Crystal record: Rb4Mn2O5 (C2/c)

The starting structure is that of Cs4Fe2O5 (C2/c), with Fe replaced by Mn, and Cs replaced by Rb.

Method
VASP relaxed the atoms and the lattice in PBE+U, with PBE PAW potentials (O, Mn_pv, Rb_sv), a 520 eV cutoff, Gaussian smearing of 0.05 eV, U = 3.9 eV on Mn d and 4×4×3 k-points along the computed cell's own vectors. r2SCAN was run once at that geometry, with no U, from the same starting spins. The spins are collinear and spin–orbit coupling is left out, so no moment has an orbital part. An atom's moment is the part within a sphere round it, so the atoms' moments needn't add up to the cell's. In a test, such moments on V to Ni lay typically 0.2 to 0.4 μB from measured ordered moments. In a test, a search of spin orders like the one below ended with antiparallel spins for three in four known antiferromagnets, and with parallel ones for seven in eight ferromagnets.

Computing times, on virtual CPUs of a shared Intel Xeon server
Method | k-points | Work | Runs | Total CPU time
PBE+U (VASP) | 4×4×3 | 1 cell of 22 atoms, relaxed | 6 | 5 h
r2SCAN (VASP) | 4×4×3 | 1 cell of 22 atoms, fixed geometry | 1 | 1.9 h
A total includes any relaxation, mostly from another method's geometry, and further runs for band edges, spin states, other properties or references, whose cells and meshes can differ.

A machine-learned potential finds that the relaxed structure, once disturbed, distorts and gains about 21 meV per atom or more. The PBE+U formation energy is against the pure elements, each relaxed by the same method but with no U on Mn. It includes the fitted corrections of Wang et al. (2021) that the Materials Project uses: −0.687 eV for each O and −1.668 eV for each Mn. In a test on known compounds, such values lay typically 0.05 eV per atom from measured enthalpies, and over 0.18 in one case of ten. It doesn't show whether the crystal is stable against other compounds.

Results
Property | Method and value
Net spin moment of the 22-atom cell | PBE+U gives 16.00 μB, r2SCAN gives 16.00 μB
Formation energy | PBE+U gives −1.686 eV/atom
Volume | PBE+U gives 21.16 Å³ per atom

In PBE+U the state given has parallel spins, and a gap at the computed k-points. Its spins started with sizes of 5 μB on Mn. The crystal was first relaxed from a start with parallel spins, and two other patterns of signs were then tried at that geometry. The first state is the one given. The nearest other had antiparallel spins that cancel, and lay 32 meV per atom of Mn above it. An order that wasn't tried may lie lower. The relaxation kept the symmetry of the atoms and their starting spins. Any distortions of under 0.02 Å were then averaged out.

Structure
The crystal is monoclinic, C2/c (No. 15), with a = 7.290 Å, b = 17.779 Å, c = 7.389 Å, β = 103.5°. These and the sites are of the conventional cell, and the computed one has 22 atoms.

Element | Site | Position | Spin moment in PBE+U (μB) | Spin moment in r2SCAN (μB)
O | 8f | 0.1243, 0.1422, 0.1259 | −0.01 | 0.07
O | 4d | 1/4, 3/4, 0 | −0.06 | 0.01
O | 8f | 0.2865, 0.0802, 0.5544 | −0.07 | 0.02
Mn | 8f | 0.1510, 0.1534, 0.4061 | 3.90 | 3.66
Rb | 4e | 0, 0.5339, 1/4 | 0.00 | 0.00
Rb | 4e | 0, 0.0233, 3/4 | 0.00 | 0.00
Rb | 8f | 0.1474, 0.3192, 0.1129 | 0.00 | 0.00